Orthorhombic TiAlMoNi from first principles

This crystal was modelled from Ti2MoCu (P4/mmm) by replacing Cu by Ni, then replacing 50% of the Ti by Al in an ordered pattern.

Method
The geometry is from r2SCAN (500 eV cutoff) under symmetry constraints. Values from the hybrid HSE06 and the machine-learned potential MACE-MPA-0 follow a separate relaxation.

Computing times, on virtual CPUs of a shared AMD EPYC server
Method | k-points | One run
r2SCAN | 7×5×7 | 1.6 min on 1 CPU
r2SCAN (second run) | 7×5×7 | 59 s on 1 CPU
HSE06 | 7×5×7 | 85 s on 8 CPUs
HISS | 7×5×7 | 3.9 min on 8 CPUs
MACE-MPA-0 | n/a | under 1 s on 1 CPU
One run is the wall time to compute the 12-atom cell from scratch, at fixed geometry with those k-points, plus any analysis of its bands, orbitals and charges, which differs between methods.

The properties listed below are for a state with no moment on Ni. HSE06 tends to make a metal's bands too wide and its moments too large, so a GGA is often nearer to measurement. The density of states is a broadened average over interpolated bands, and can be 20% or more from the value at the Fermi level itself.

Structure
The crystal is orthorhombic (Cmm2). Its primitive cell in POSCAR format:
TiAlMoNi
1.0
-3.0277 -3.0277 0
0 0 -6.1459
3.0097 -6.0373 0
Al Ti Ni Mo
3 3 3 3
Direct
0.9944 0.726 0.0112
0.6723 0.726 0.6555
0.3333 0.2703 0.3333
0.3333 0.7444 0.3333
0.9951 0.2664 0.0097
0.6715 0.2664 0.6569
0.5048 0.5016 0.9904
0.8333 0.5014 0.3333
0.1619 0.5016 0.6763
0.5057 0.9963 0.9885
0.8333 0.0034 0.3333
0.1609 0.9963 0.6782

Properties
Method | Formation energy (eV/atom) | Volume per atom (Å³) | Density of states within 0.4 eV of E_F (states/eV per atom)
r2SCAN | −0.329 | 14.03 | 0.82
HSE06 | −0.317 | 13.97 | 0.58
MACE-MPA-0 | −0.330 | 14.03 | n/a

It has no band gap in r2SCAN, and the states at the Fermi level are mainly Mo d and Ti d. It has none in HSE06 or HISS either. The force field EAM disagrees on the volume per atom, giving 15.48 Å³.

Stability
At 0 K, r2SCAN finds no imaginary vibration at the zone centre, though PBEsol in a DFT program finds it unstable against strain.